Relaxed structures: TiSiC2

Biaxial strain was applied to TiSiC2 in the (0001) plane. Positive strain is tensile. Indices refer to the conventional cell of the ordered crystal (P63mc). The atoms and the rest of the lattice relaxed, so that the only stress is the imposed one.

TiSiC2 (P63mc), -2% biaxial strain in the (0001) plane, relaxed in PBE (VASP):
{"group": "P6_3mc", "cell": {"a": 3.173, "c": 10.602}, "sites": [["C", "2a", 0, 0, 0.0102], ["C", "2b", "1/3", "2/3", 0.7409], ["Si", "2b", "1/3", "2/3", 0.5627], ["Ti", "2a", 0, 0, 0.3102]]}

TiSiC2 (P63mc), -1% biaxial strain in the (0001) plane, relaxed in PBE (VASP):
{"group": "P6_3mc", "cell": {"a": 3.205, "c": 10.513}, "sites": [["C", "2a", 0, 0, 0.0106], ["C", "2b", "1/3", "2/3", 0.7421], ["Si", "2b", "1/3", "2/3", 0.5625], ["Ti", "2a", 0, 0, 0.3089]]}

TiSiC2 (P63mc), +1% biaxial strain in the (0001) plane, relaxed in PBE (VASP):
{"group": "P6_3mc", "cell": {"a": 3.27, "c": 10.326}, "sites": [["C", "2a", 0, 0, 0.0113], ["C", "2b", "1/3", "2/3", 0.7446], ["Si", "2b", "1/3", "2/3", 0.5622], ["Ti", "2a", 0, 0, 0.3059]]}

TiSiC2 (P63mc), +2% biaxial strain in the (0001) plane, relaxed in PBE (VASP):
{"group": "P6_3mc", "cell": {"a": 3.302, "c": 10.226}, "sites": [["C", "2a", 0, 0, 0.0117], ["C", "2b", "1/3", "2/3", 0.7461], ["Si", "2b", "1/3", "2/3", 0.562], ["Ti", "2a", 0, 0, 0.3043]]}

TiSiC2 (P63mc), +2% biaxial strain in the (0001) plane, other dimensions held, relaxed in PBE (VASP):
{"group": "P6_3mc", "cell": {"a": 3.302, "c": 10.423}, "sites": [["C", "2a", 0, 0, 0.011], ["C", "2b", "1/3", "2/3", 0.7447], ["Si", "2b", "1/3", "2/3", 0.5626], ["Ti", "2a", 0, 0, 0.3057]]}
